Gd2Ru2RhAl9 (Cmcm)

The starting structure is that of Pr2Rh3Al9 (Cmcm), with Pr replaced by Gd, and the Rh on one of its sites replaced by Ru.

VASP relaxed the atoms and the lattice in PBE+U, with PBE PAW potentials (Al, Ru_pv, Rh_pv, Gd), a 520 eV cutoff, Gaussian smearing of 0.1 eV, U = 6 eV on Gd f and 4×4×3 k-points along the computed cell's own vectors. The spins are collinear and spin–orbit coupling is left out, so no moment has an orbital part. An atom's moment is the part within a sphere round it, so the atoms' moments needn't add up to the cell's. In a test, a search of spin orders like the one below ended with antiparallel spins for three in four known antiferromagnets, and with parallel ones for seven in eight ferromagnets.

Computing times, on virtual CPUs of a shared server
Method | k-points | Work | Runs | Total CPU time
PBE+U (VASP) | 4×4×3 | 1 cell of 28 atoms, relaxed | 6 | 14 h
A total includes any relaxation, mostly from another method's geometry, and further runs for band edges, spin states, other properties or references, whose cells and meshes can differ.

The PBE+U formation energy is against the pure elements, each relaxed by the same method, and has no fitted corrections. In a test on known compounds, such values lay typically 0.05 eV per atom from measured enthalpies, and over 0.18 in one case of ten. It doesn't show whether the crystal is stable against other compounds.

The crystal is orthorhombic (Cmcm). Its 28-atom cell in JSON:
{"lattice_angstrom": [[6.5134, -3.8069, 0.0], [6.5134, 3.8069, 0.0], [0.0, 0.0, 9.6659]], "species": ["Al", "Al", "Al", "Al", "Al", "Al", "Al", "Al", "Al", "Al", "Al", "Al", "Al", "Al", "Al", "Al", "Al", "Al", "Ru", "Ru", "Ru", "Ru", "Rh", "Rh", "Gd", "Gd", "Gd", "Gd"], "fractional": [[0.8692, 0.1308, 0.75], [0.1308, 0.8692, 0.25], [0.663, 0.0045, 0.5721], [0.337, 0.9955, 0.4279], [0.337, 0.9955, 0.0721], [0.9955, 0.337, 0.9279], [0.663, 0.0045, 0.9279], [0.0045, 0.663, 0.0721], [0.0045, 0.663, 0.4279], [0.9955, 0.337, 0.5721], [0.6629, 0.3371, 0.0468], [0.3371, 0.6629, 0.9532], [0.3371, 0.6629, 0.5468], [0.6629, 0.3371, 0.4532], [0.4503, 0.3377, 0.75], [0.5497, 0.6623, 0.25], [0.6623, 0.5497, 0.75], [0.3377, 0.4503, 0.25], [0.6731, 0.6731, 0.5], [0.3269, 0.3269, 0.5], [0.3269, 0.3269, 0.0], [0.6731, 0.6731, 0.0], [0.0, 0.0, 0.5], [0.0, 0.0, 0.0], [0.329, 0.996, 0.75], [0.671, 0.004, 0.25], [0.004, 0.671, 0.75], [0.996, 0.329, 0.25]]}

Spin moments in μB, in the same order of atoms:
PBE+U: 0.00 0.00 0.00 0.00 0.00 0.00 0.00 0.00 0.00 0.00 0.00 0.00 0.00 0.00 0.00 0.00 0.00 0.00 0.00 0.00 0.00 0.00 0.00 0.00 6.94 6.94 −6.94 −6.94

Net spin moment of the 28-atom cell: PBE+U gives 0.00 μB
Formation energy: PBE+U gives −0.683 eV/atom
Volume: PBE+U gives 17.12 Å³ per atom

In PBE+U the state given has antiparallel spins that cancel, and no gap or one of under 0.1 eV. Its spins started with sizes of 7 μB on Gd. The crystal was first relaxed from a start with parallel spins, and two other patterns of signs were then tried at that geometry. The lower lay 5 meV per atom of Gd below the first state, so it was relaxed in its turn and is the one given. The first had parallel spins, with a net moment of 28.99 μB for this cell. So small a difference leaves the true order open. The relaxation kept the symmetry of the atoms and their starting spins. Any distortions of under 0.02 Å were then averaged out.